Relaxed structures: HfPtSi

In HfPtSi, every Hf atom was replaced by Ti or Zr. Each began in the structure of HfPtSi, and the atoms and the lattice relaxed within its symmetry.

ZrPtSi (F-43m), relaxed in PBEsol (VASP):
{"group": "F-43m", "cell": {"a": 6.072}, "sites": [["Pt", "4d", 0.25, 0.25, 0.75], ["Si", "4b", 0, 0, 0.5], ["Zr", "4a", 0, 0, 0]]}
